Zr2Co2BiSb (R3m)

The starting structure is that of ZrCoBi (F-43m), with half of the Bi replaced by Sb in one ordered arrangement.

Method
VASP relaxed the cell in PBE, with PBE PAW potentials (Co, Zr_sv, Sb, Bi_d), a 450 eV cutoff, Gaussian smearing of 0.02 eV. That geometry also served for G0W0@PBEsol (VASP) and r2SCAN (VASP). A copy was also relaxed with the machine-learned potential PET-OMat-S.

Computing times, on virtual CPUs of a shared server
Method | k-points | One run
PBE (VASP) | 7×7×7 | 98 s on 1 CPU
r2SCAN (VASP) | 7×7×7 | 6.3 min on 2 CPUs
G0W0@PBEsol (VASP) | 3×3×3 | 10 min on 8 CPUs
PET-OMat-S | n/a | under 1 s on 1 CPU
One run is the wall time to compute the 6-atom cell from scratch, at fixed geometry with those k-points, plus any analysis of its bands, orbitals and charges, which differs between methods.

The G0W0@PBEsol k-mesh misses a band edge, which was reached by a step of 0.20 eV along the PBE bands. The properties listed below are for a state with no moment on Co. Spin-orbit coupling is left out of the properties listed below, though the crystal holds Bi.

Structure
The crystal is trigonal (R3m). Its primitive cell in extended XYZ format, in Å:
6
Lattice="2.1758 3.7687 0 -2.1758 3.7687 0 0 -2.5124 7.1267" pbc="T T T"
Co 0 5.025 4.497
Co 0 2.512 0.84
Zr 0 5.025 7.092
Zr 0 2.512 3.602
Sb 0 0 5.35
Bi 0 5.025 1.782

Stability
At 0 K, PBE finds no imaginary vibration at the zone centre.

Properties
Property | Method and value
Band gap (eV) | PBE gives 0.97, G0W0@PBEsol gives 1.18, r2SCAN gives 1.10
Formation energy (eV/atom) | PBE gives −0.599, PET-OMat-S gives −0.586
Volume per atom (Å³) | PBE gives 19.48, PET-OMat-S gives 19.51
Bulk modulus (GPa) | PBE gives 127, PET-OMat-S gives 117
Harmonic-mean electron mass (m_e) | PBE gives 1.713
Shear modulus (GPa) | PBE gives 70, PET-OMat-S gives 75
Highest TO phonon at Γ (cm⁻¹) | PBE gives 238, PET-OMat-S gives 231

In PBE the gap is nearly direct; the valence edge is mainly Co d and Zr d; the conduction edge is mainly Co d.